Relaxed structures: PtTl2

One point defect at a time was put into PtTl2: Tl-on-Pt antisite; Tl interstitial; H interstitial. The perfect cell has 24 atoms. Its lattice was held, and the atoms relaxed.

PtTl2 (I4/mcm), relaxed in r2SCAN:
{"group": "I4/mcm", "cell": {"a": 6.944, "c": 5.619}, "sites": [["Pt", "4a", 0, 0, 0.25], ["Tl", "8h", 0.1597, 0.3403, 0]]}

A neutral Tl-on-Pt antisite in PtTl2 (I4/mcm), 24-atom cell, relaxed in r2SCAN:
{"group": "I422", "cell": {"a": 9.82, "c": 11.239}, "sites": [["Pt", "2a", 0, 0, 0], ["Pt", "4c", 0, 0.5, 0], ["Pt", "4d", 0, 0.5, 0.25], ["Pt", "4e", 0, 0, 0.2501], ["Tl", "2b", 0, 0, 0.5], ["Tl", "16k", 0.0926, 0.2481, 0.8749], ["Tl", "16k", 0.095, 0.2632, 0.371]]}

A neutral Tl-on-Pt antisite in PtTl2 (I4/mcm), 24-atom cell, relaxed in PBE:
{"group": "I422", "cell": {"a": 9.961, "c": 11.317}, "sites": [["Pt", "2a", 0, 0, 0], ["Pt", "4c", 0, 0.5, 0], ["Pt", "4d", 0, 0.5, 0.25], ["Pt", "4e", 0, 0, 0.2488], ["Tl", "2b", 0, 0, 0.5], ["Tl", "16k", 0.0928, 0.2482, 0.8752], ["Tl", "16k", 0.094, 0.2631, 0.3708]]}

A neutral Tl interstitial in PtTl2 (I4/mcm), 24-atom cell, relaxed in r2SCAN:
25
Lattice="-6.944 0 -5.6193 0 -6.944 -5.6193 -6.944 0 5.6193" pbc="T T T"
Pt -7.095 -6.935 -9.918
Tl -4.769 -6.041 -8.501
Pt -7.11 -6.747 -7.109
Tl -8.054 -2.315 -5.696
Tl -2.918 -6.446 -5.57
Tl -9.38 -5.708 -5.632
Tl -6.077 -4.543 -5.641
Pt -3.669 -3.294 -4.334
Pt -6.964 -6.82 -4.209
Pt -10.246 -3.281 -4.197
Tl -1.226 -4.517 -2.968
Tl -4.63 -5.722 -2.885
Tl -7.95 -4.555 -2.905
Tl -5.966 -2.33 -2.944
Tl -9.37 -0.953 -2.837
Tl -10.515 -3.629 -1.465
Pt -3.365 -3.366 -1.533
Pt -7.029 -6.902 -1.417
Pt -8.068 -4.553 -0.142
Tl -4.995 -1.388 -0.095
Tl -11.637 -0.926 -0.071
Tl -8.19 -1.919 0.006
Tl -5.437 -4.523 0.055
Tl -6.085 -2.275 2.776
Tl -9.387 -1.002 2.777

A neutral Tl interstitial in PtTl2 (I4/mcm), 24-atom cell, relaxed in PBE:
25
Lattice="-7.0433 0 -5.6586 0 -7.0433 -5.6586 -7.0433 0 5.6586" pbc="T T T"
Pt -7.204 -7.005 -9.992
Tl -4.841 -6.111 -8.563
Pt -7.202 -6.867 -7.162
Tl -9.514 -5.804 -5.683
Tl -6.151 -4.623 -5.678
Tl -8.158 -2.332 -5.737
Tl -2.98 -6.507 -5.619
Pt -3.676 -3.393 -4.349
Pt -10.38 -3.334 -4.255
Pt -7.069 -6.927 -4.241
Tl -1.247 -4.592 -2.965
Tl -6.038 -2.375 -2.974
Tl -4.707 -5.815 -2.884
Tl -8.084 -4.628 -2.937
Tl -9.494 -0.971 -2.874
Tl -10.667 -3.645 -1.484
Pt -3.416 -3.404 -1.533
Pt -7.148 -6.968 -1.427
Pt -8.18 -4.619 -0.135
Tl -5.059 -1.403 -0.087
Tl -11.815 -0.949 -0.057
Tl -8.297 -1.958 0.003
Tl -5.521 -4.576 0.054
Tl -6.183 -2.301 2.809
Tl -9.529 -1.021 2.794

A neutral H interstitial in PtTl2 (I4/mcm), 24-atom cell, relaxed in r2SCAN:
25
Lattice="-6.944 0 -5.6193 0 -6.944 -5.6193 -6.944 0 5.6193" pbc="T T T"
H -6.727 -6.206 -8.459
Tl -9.297 -5.781 -5.701
Tl -5.867 -4.596 -5.726
Tl -2.353 -5.781 -5.597
Tl -8.078 -2.389 -5.65
Pt -10.399 -3.397 -4.254
Pt -3.622 -3.416 -4.262
Pt -6.962 -0.101 -4.313
Tl -11.261 -5.769 -2.839
Tl -4.629 -5.811 -2.839
Tl -8.003 -4.555 -2.839
Tl -1.241 -4.294 -2.839
Tl -5.872 -2.362 -2.839
Tl -9.345 -1.055 -2.839
Pt -10.399 -3.397 -1.424
Pt -3.622 -3.416 -1.417
Pt -6.962 -0.101 -1.366
Tl -5.867 -4.596 0.047
Tl -8.078 -2.389 -0.029
Tl -11.509 -1.044 -0.024
Tl -4.565 -1.044 -0.035
Pt -6.98 -0.023 1.382
Tl -5.79 -2.326 2.78
Tl -9.317 -1.102 2.78
Pt -6.98 -0.023 4.178

A neutral H interstitial in PtTl2 (I4/mcm), 24-atom cell, relaxed in PBE:
25
Lattice="-7.0433 0 -5.6586 0 -7.0433 -5.6586 -7.0433 0 5.6586" pbc="T T T"
H -6.847 -6.28 -8.518
Tl -5.95 -4.663 -5.763
Tl -9.425 -5.864 -5.738
Tl -8.197 -2.417 -5.687
Tl -2.382 -5.864 -5.639
Pt -10.549 -3.452 -4.283
Pt -3.673 -3.463 -4.292
Pt -7.055 -0.098 -4.339
Tl -11.439 -5.857 -2.859
Tl -4.695 -5.89 -2.859
Tl -8.124 -4.627 -2.859
Tl -1.267 -4.36 -2.859
Tl -5.952 -2.393 -2.859
Tl -9.476 -1.076 -2.859
Pt -10.549 -3.452 -1.435
Pt -3.673 -3.463 -1.426
Pt -7.055 -0.098 -1.38
Tl -5.95 -4.663 0.045
Tl -8.197 -2.417 -0.032
Tl -11.673 -1.064 -0.026
Tl -4.63 -1.064 -0.034
Pt -7.068 -0.024 1.389
Tl -5.874 -2.362 2.799
Tl -9.441 -1.114 2.799
Pt -7.068 -0.024 4.21
